Crystal record: Hg2MgHfSe4 (P-3m1)

Hg2MgHfSe4 was modelled from Cu2ZnSiO4 (P-3m1; itself made from CuInO2 by substitution) by replacing Zn by Mg, then replacing Si by Hf, then replacing O by Se, then replacing Cu by Hg.

The geometry is from PBEsol (VASP, 500 eV cutoff) under symmetry constraints. Values from the machine-learned potential PET-OMat-S follow a separate relaxation.

Computing times, on virtual CPUs of a shared server
Method | k-points | One run
PBEsol (VASP) | 11×11×2 | 2.6 min on 1 CPU
PET-OMat-S | n/a | under 1 s on 1 CPU
One run is the wall time to compute the 8-atom cell from scratch, at fixed geometry with those k-points, plus any analysis of its bands, orbitals and charges, which differs between methods.

A machine-learned potential finds that this structure, once disturbed, distorts and gains at least 99 meV per atom. The density of states is a broadened average over interpolated bands, and can be 20% or more from the value at the Fermi level itself.

Property | PBEsol | PET-OMat-S
Formation energy (eV/atom) | −0.599 | −0.622
Volume per atom (Å³) | 25.83 | 27.75
Density of states at E_F (states/eV per atom) | 0.50 | n/a

It has no band gap in PBEsol, and the states at the Fermi level are mainly Se p and Hf d.

At 0 K, PET-OMat-S finds it unstable against strain.

The crystal is trigonal (P-3m1). Its primitive cell in extended XYZ format, in Å:
8
Lattice="3.8322 0 0 -1.9161 3.3187 0 0 0 16.2486" pbc="T T T"
Se 0 2.212 1.399
Se 1.916 1.106 9.654
Se 0 2.212 6.595
Se 1.916 1.106 14.849
Hf 0 0 8.124
Hg 1.916 1.106 12.328
Hg 0 2.212 3.92
Mg 0 0 0